Tetragonal HfZrIr4Zn2 from first principles

This crystal was derived from HfTiIr4Zn2 (P4/mmm) by rearranging the Zn and Hf atoms into a pattern of space group I-4m2, then replacing Ti by Zr.

How was it computed?
The geometry is from r2SCAN (VASP, 450 eV cutoff) under symmetry constraints. Values from PBEsol (GPAW) and the machine-learned potential MACE-MPA-0 follow a separate relaxation.

Computing times, on virtual CPUs of a shared AMD EPYC server
Method | k-points | One run
r2SCAN (VASP) | 5×5×5 | not given
r2SCAN (GPAW) | 5×5×5 | 44 min on 8 CPUs
PBEsol (GPAW) | 5×5×5 | 5.6 min on 8 CPUs
TM (VASP) | 5×5×5 | not given
MACE-MPA-0 | n/a | under 1 s on 1 CPU
One run is the wall time to compute the 16-atom cell from scratch, at fixed geometry with those k-points, plus any analysis of its bands, orbitals and charges, which differs between methods.

The density of states is a broadened average over interpolated bands, and can be 20% or more from the value at the Fermi level itself.

What does the calculation predict?
Formation energy (eV/atom): r2SCAN gives −0.714, PBEsol gives −0.591, MACE-MPA-0 gives −0.633
Volume per atom (Å³): r2SCAN gives 15.56, PBEsol gives 15.27, MACE-MPA-0 gives 15.70
Bulk modulus (GPa): MACE-MPA-0 gives 208
Density of states within 0.4 eV of E_F (states/eV per atom): r2SCAN gives 0.30, PBEsol gives 0.33

It has no band gap in r2SCAN.

What is known of its stability?
At 0 K, MACE-MPA-0 finds no imaginary vibration in a supercell of 64 atoms.

Where are the atoms?
The crystal is tetragonal (I-4m2). Its primitive cell in POSCAR format:
HfZrIr4Zn2
1.0
-6.1152 0 0
0 -6.1152 0
3.0576 3.0576 6.6587
Zr Zn Hf Ir
2 4 2 8
Direct
0.252 0.752 0.504
0.748 0.248 0.496
0.25 0.25 0.5
0 0.5 0
0.9926 0.9926 0.9853
0.5074 0.5074 0.0147
0.75 0.75 0.5
0.5 0 0
0.3637 0.8726 0.2413
0.8775 0.3687 0.2413
0.6274 0.1363 0.7587
0.1313 0.6225 0.7587
0.8775 0.8726 0.2413
0.3637 0.3687 0.2413
0.1313 0.1363 0.7587
0.6274 0.6225 0.7587